Relaxed structures: Mg2BeCd3Te6

In Mg2BeCd3Te6, every Te atom was replaced by S or Se. Each began in the structure of Mg2BeCd3Te6, and the atoms and the lattice relaxed within its symmetry.

Mg2BeCd3S6 (P3m1), unstable to distortion according to a learned potential, relaxed in PBEsol (VASP):
{"group": "P3m1", "cell": {"a": 3.962, "c": 19.662}, "sites": [["Be", "1b", "1/3", "2/3", 0.6698], ["Cd", "1a", 0, 0, 0.9909], ["Cd", "1b", "1/3", "2/3", 0.1684], ["Cd", "1c", "2/3", "1/3", 0.3462], ["Mg", "1a", 0, 0, 0.5159], ["Mg", "1c", "2/3", "1/3", 0.8166], ["S", "1a", 0, 0, 0.118], ["S", "1a", 0, 0, 0.6402], ["S", "1b", "1/3", "2/3", 0.2955], ["S", "1b", "1/3", "2/3", 0.7749], ["S", "1c", "2/3", "1/3", 0.4735], ["S", "1c", "2/3", "1/3", 0.9401]]}

Mg2BeCd3S6 (P3m1), unstable to distortion according to a learned potential, relaxed in HSE06 (VASP):
{"group": "P3m1", "cell": {"a": 3.989, "c": 19.766}, "sites": [["Be", "1b", "1/3", "2/3", 0.6707], ["Cd", "1a", 0, 0, 0.9898], ["Cd", "1b", "1/3", "2/3", 0.1682], ["Cd", "1c", "2/3", "1/3", 0.3469], ["Mg", "1a", 0, 0, 0.5166], ["Mg", "1c", "2/3", "1/3", 0.8157], ["S", "1a", 0, 0, 0.1174], ["S", "1a", 0, 0, 0.6403], ["S", "1b", "1/3", "2/3", 0.2959], ["S", "1b", "1/3", "2/3", 0.7751], ["S", "1c", "2/3", "1/3", 0.4748], ["S", "1c", "2/3", "1/3", 0.9387]]}

Mg2BeCd3Se6 (P3m1), relaxed in PBEsol (VASP):
{"group": "P3m1", "cell": {"a": 4.155, "c": 20.599}, "sites": [["Be", "1b", "1/3", "2/3", 0.669], ["Cd", "1a", 0, 0, 0.992], ["Cd", "1b", "1/3", "2/3", 0.1682], ["Cd", "1c", "2/3", "1/3", 0.3447], ["Mg", "1a", 0, 0, 0.5144], ["Mg", "1c", "2/3", "1/3", 0.8182], ["Se", "1a", 0, 0, 0.1189], ["Se", "1a", 0, 0, 0.6395], ["Se", "1b", "1/3", "2/3", 0.2951], ["Se", "1b", "1/3", "2/3", 0.7759], ["Se", "1c", "2/3", "1/3", 0.4717], ["Se", "1c", "2/3", "1/3", 0.9424]]}
